Computed properties of AgAuIn4 (I422)

This crystal was derived from AgCuIn4 (I422; itself made from AgIn2 by substitution) by replacing Cu by Au.

How was it computed?
Structure relaxed by PBEsol in a DFT program. Relaxed separately: the machine-learned potential PET-OMat-S.

Computing times, on virtual CPUs of a shared Intel Xeon (Granite Rapids) server
Method | k-points | One run
PBEsol | 9×9×9 | 2 min on 1 CPU
r2SCAN | 9×9×9 | 2.1 min on 1 CPU
PET-OMat-S | n/a | under 1 s on 1 CPU
One run is the wall time to compute the 6-atom cell from scratch, at fixed geometry with those k-points, plus any analysis of its bands, orbitals and charges, which differs between methods.

The plasma energy is the unscreened one, from the bands' slopes on the Fermi surface, which was sampled on a fine grid of its own, and not on the k-mesh. It is not the plasmon's energy, which is shifted by transitions between bands. Among metals that have been measured, Drude fits to optical data mostly come within 10% of such values for simple and noble metals. They are up to about 40% lower for transition metals and their compounds, and lower still for strongly correlated ones. The mean over directions is a root mean square. Spin-orbit coupling can matter with Au: in tests on metals with 5d elements, it lowered the plasma energy by 5% typically and 17% at most. The resistivity is only the part that phonons cause in a perfect, ordered crystal, by the Boltzmann equation with harmonic phonons and no thermal expansion. In tests, half of 39 compounds measured 1.2 to 2 times PBEsol's, in part from their defects. A third measured more, carbides often several times as much, and a few somewhat less. Spin-orbit coupling is left out, and can matter with Au: in tests with Ta, W, Re, Ir and Pt, leaving it out put the resistivity 4 to 36% low. The mean over directions is the inverse of the mean conductivity, and is near a polycrystal's value.

What does the calculation predict?
Property | PBEsol | PET-OMat-S
Formation energy (eV/atom) | −0.124 | −0.104
Volume per atom (Å³) | 21.71 | 23.40
Resistivity from phonons at 300 K (mean over directions), in μΩ cm | 12.0 | n/a
Drude plasma energy (mean over directions), in eV | 7.43 | n/a

It has no band gap in PBEsol. r2SCAN in a DFT program disagrees on the resistivity from phonons at 300 K (mean over directions), giving 15.4 μΩ cm.

What is known of its stability?
At 0 K, PBEsol finds no imaginary vibration in a supercell of 48 atoms.

Where are the atoms?
The crystal is tetragonal (I422). Its primitive cell in POSCAR format:
AgAuIn4
1.0
-3.4052 3.4052 2.8079
3.4052 -3.4052 2.8079
3.4052 3.4052 -2.8079
Au Ag In
1 1 4
Direct
0 0 0
0.5 0.5 0
0.0959 0.9041 0.5
0.9041 0.4041 0.8083
0.5959 0.0959 0.1917
0.4041 0.5959 0.5